Computed properties of Ga2SbCl (P-6m2)

Ga2SbCl was modelled from In2PCl (P-6m2; itself made from GaSe by substitution) by replacing In by Ga, then replacing P by Sb.

VASP relaxed the cell in rev-vdW-DF2, with PBE PAW potentials (Cl, Ga_d, Sb), a 520 eV cutoff, Gaussian smearing of 0.1 eV.

Computing times, on virtual CPUs of a shared server
Method | k-points | One run
rev-vdW-DF2 (VASP) | 11×11×2 | 2.8 min on 4 CPUs
r2SCAN (VASP) | 11×11×2 | 17 min on 4 CPUs
One run is the wall time to compute the 8-atom cell from scratch, at fixed geometry with those k-points, plus any analysis of its bands, orbitals and charges, which differs between methods.

An atom moved by 0.8 Å as the cell relaxed, so its bonds may not be those that it was built with. A machine-learned potential finds that this structure, once disturbed, distorts and gains at least 101 meV per atom. The density of states is a broadened average over interpolated bands, and can be 20% or more from the value at the Fermi level itself.

The crystal is hexagonal, P-6m2 (No. 187), with a = 3.662 Å, c = 19.704 Å. Its sites are Sb 2i (2/3, 1/3, 0.3491); Cl 2g (0, 0, 0.1800); Ga 2i (2/3, 1/3, 0.0994), 2g (0, 0, 0.4379).

Formation energy (eV/atom): rev-vdW-DF2 gives −0.261
Volume per atom (Å³): rev-vdW-DF2 gives 28.60
Density of states at E_F (states/eV per atom): rev-vdW-DF2 gives 0.25

It has no band gap in rev-vdW-DF2, and the states at the Fermi level are mainly Sb p and Ga p. Local-orbital LDA in the program SIESTA disagrees on the volume per atom, giving 25.83 Å³.